Y2PdGa2 (C2/m)

The starting structure is a calculated one from the Alexandria database (agm003390793).

We optimised the atoms and lattice with plane-wave r2SCAN in our DFT code, keeping the symmetry. We then ran the hybrid HSE06 (our DFT code) on the result. For comparison we relaxed it with PBEsol (our DFT code) and the machine-learned potential PET-OMat-S.

Computing times, on virtual CPUs of a shared AMD EPYC server
Method | k-points | One run
r2SCAN (our DFT code) | 9×9×4 | 87 s on 2 CPUs
r2SCAN (VASP) | 9×9×4 | not given
PBEsol (our DFT code) | 9×9×4 | 98 s on 1 CPU
r2SCAN+SOC (our DFT code) | 9×9×4 | 98 s on 4 CPUs
HSE06 (our DFT code) | 9×9×4 | 3 min on 12 CPUs
PET-OMat-S | n/a | under 1 s on 1 CPU
One run is the wall time to compute the 10-atom cell from scratch, at fixed geometry with those k-points, plus any analysis of its bands, orbitals and charges, which differs between methods.

HSE06 tends to make a metal's bands too wide and its moments too large, so a GGA is often nearer to measurement. The density of states is a broadened average over interpolated bands, and can be 20% or more from the value at the Fermi level itself.

Property | r2SCAN | HSE06 | PBEsol | PET-OMat-S
Formation energy (eV/atom) | −0.870 | n/a | −0.819 | −0.788
Volume per atom (Å³) | 21.45 | n/a | 20.82 | 21.74
Bulk modulus (GPa) | n/a | n/a | 89 | 78
Density of states at E_F (states/eV per atom) | 0.60 | 0.47 | 0.73 | n/a
Shear modulus (GPa) | n/a | n/a | 37 | 30
Debye temperature from elasticity (K) | n/a | n/a | 283 | 256
Highest phonon at Γ (cm⁻¹) | n/a | n/a | 220 | 208

It has no band gap in r2SCAN, and the states at the Fermi level are mainly Y d and Ga p. It has none in HSE06 either.

At 0 K, PBEsol finds no imaginary vibration at the zone centre.

The crystal is monoclinic (C2/m). Its primitive cell in extended XYZ format, in Å:
10
Lattice="5.3122 -2.1573 -0.0049 5.3122 2.1573 -0.0049 -4.8302 0 9.3616" pbc="T T T"
Ga 1.682 0 4.138
Ga 4.112 0 5.214
Ga 4.529 0 1.034
Ga 1.265 0 8.317
Y -1.468 0 3.084
Y 7.263 0 6.268
Y 1.443 0 1.069
Y 4.351 0 8.283
Pd -0.252 0 6.136
Pd 6.046 0 3.216